Tetragonal La3Co2N6 from first principles

La3Co2N6 was modelled from La3V2N6 (I4/mmm) by replacing V by Co.

How was it computed?
We optimised the atoms and lattice with plane-wave r2SCAN in VASP, keeping the symmetry. We then ran PBEsol+SOC (VASP) on the result. For comparison we relaxed it with PBEsol (VASP).

Computing times, on virtual CPUs of a shared Intel Xeon server
Method | k-points | One run
r2SCAN (VASP) | 8×8×8 | not given
PBEsol (VASP) | 8×8×8 | not given
PBEsol+SOC (VASP) | 8×8×8 | not given
PBEsol+DMFT (w2dynamics) | 10×10×10 | 7.8 min on 8 CPUs
One run is the wall time to compute the 11-atom cell from scratch, at fixed geometry with those k-points, plus any analysis of its bands, orbitals and charges, which differs between methods. DMFT's k-points and times are for primitive cells, which can have fewer atoms, and one run covers its bands and all the iterations of its loop.

r2SCAN tends to overstate a metal's moments. The density of states is a broadened average over interpolated bands, and can be 20% or more from the value at the Fermi level itself. The spins were started parallel, and another order may lie lower.

What does the calculation predict?
Property | Method and value
Formation energy (eV/atom) | r2SCAN gives −0.789, PBEsol gives −0.763
Spin moment per atom (μB) | r2SCAN gives 0.28, PBEsol gives 0.17, PBEsol+SOC gives 0.20
Volume per atom (Å³) | r2SCAN gives 13.14, PBEsol gives 12.74
Density of states within 0.4 eV of E_F (states/eV per atom) | r2SCAN gives 0.53, PBEsol gives 0.78, PBEsol+SOC gives 0.76

It has no band gap in r2SCAN, and the states at the Fermi level are mainly Co d and N p. Dynamical mean-field theory (PBEsol+DMFT in w2dynamics; U = 8.1 eV and J = 0.88 eV on Co d; a static U of 6 eV on N p; no 4f states) describes the paramagnet at 600 K. Such results depend on U and J, and some true Mott insulators stay metals. The paramagnet is a Fermi liquid. It has a mass enhancement of 1.3 and no large unscreened d moment.

What is known of its stability?
At 0 K, the machine-learned potential PET-OMat-S finds no imaginary vibration in a supercell of 44 atoms.

Where are the atoms?
data_La3Co2N6
_symmetry_space_group_name_H-M 'I4/mmm'
_symmetry_Int_Tables_number 139
_cell_length_a 3.782
_cell_length_b 3.782
_cell_length_c 20.21
_cell_angle_alpha 90
_cell_angle_beta 90
_cell_angle_gamma 90
loop_
_atom_site_label
_atom_site_fract_x
_atom_site_fract_y
_atom_site_fract_z
N1 0 0 0.3043
N2 0 0.5 0.0867
Co1 0 0 0.3977
La1 0 0 0
La2 0 0 0.1821